Orthorhombic Rb2PdF2Cl2 from first principles

The starting structure is a calculated one from the Open Quantum Materials Database.

Method
Our DFT code relaxed the cell in r2SCAN, with our DFT code's soft PAW datasets, plane waves to 500 eV, Gaussian smearing of 0.02 eV. That geometry also served for G0W0@PBEsol (VASP). A copy was also relaxed with PBEsol (our DFT code).

Computing times, on virtual CPUs of a shared AMD EPYC server
Method | k-points | One run
r2SCAN (our DFT code) | 7×4×4 | 53 s on 1 CPU
PBEsol (our DFT code) | 7×4×4 | 33 s on 1 CPU
LAK (VASP) | 7×4×4 | not given
TM (VASP) | 7×4×4 | not given
HSE06 (Quantum ESPRESSO) | 4×2×2 | not given
DD-RSH-CAM (VASP) | 4×2×2 | not given
G0W0@PBEsol (VASP) | 4×2×2 | not given
evGW@r2SCAN (VASP) | 3×2×2 | not given
G0W0+BSE (VASP) | 7×4×4 | not given
One run is the wall time to compute the 7-atom cell from scratch, at fixed geometry with those k-points, plus any analysis of its bands, orbitals and charges, which differs between methods. One run of DD-RSH-CAM (VASP) leaves out the run for its permittivity. The time of a method with +BSE in its name includes its semilocal bands and screening, but not the run whose gap it borrows.

The G0W0@PBEsol gap is rough, as its basis and k-mesh aren't fully converged.

Properties
Property | Method and value
Band gap (eV) | r2SCAN gives 1.83, G0W0@PBEsol gives 4.16, PBEsol gives 1.56
Formation energy (eV/atom) | r2SCAN gives −1.999, PBEsol gives −1.794
Volume per atom (Å³) | r2SCAN gives 25.76, PBEsol gives 25.26
Mean static permittivity | r2SCAN gives 4.8, PBEsol gives 5.4
Bulk modulus (GPa) | PBEsol gives 16
Harmonic-mean electron mass (m_e) | PBEsol gives 1.471

In r2SCAN the gap is indirect; the valence edge is mainly Pd d. evGW@r2SCAN tends to overestimate gaps. The self-consistent evGW@r2SCAN in the program VASP gives a band gap of 5.81 eV. The hybrid DD-RSH-CAM in the program VASP disagrees on the band gap, giving 6.67 eV. Excitons were added by the Bethe-Salpeter equation (G0W0+BSE, in VASP), on r2SCAN bands moved rigidly to the gap of G0W0@PBEsol. In tests, such excitons' binding energies lay 10 to 90% above those of published calculations. The ions are held still. In a polar crystal their screening weakens the real binding, at times severalfold if it is well under 1 eV. In G0W0+BSE, the lowest direct exciton's binding energy is 3.62 eV. The binding energy counts from the smallest direct gap, and that exciton is dark or weak.

Stability
At 0 K, r2SCAN finds no imaginary vibration at the zone centre.

Structure
The crystal is orthorhombic (Pmm2). Its primitive cell in POSCAR format:
Rb2PdF2Cl2
1.0
3.9262 0 0
0 6.7813 0
0 0 6.7739
F Cl Rb Pd
2 2 2 1
Direct
0.5 0.2075 0.2398
0.5 0.7925 0.2398
0.5 0.2413 0.6859
0.5 0.7587 0.6859
0 0 0.003
0 0.5 0.3752
0.5 0 0.4536

Rb has 4 Cl at 3.34 to 3.37 and 4 F at 2.90 to 2.94 Å; Pd has 2 Cl at 2.27 and 2 F at 2.02 Å.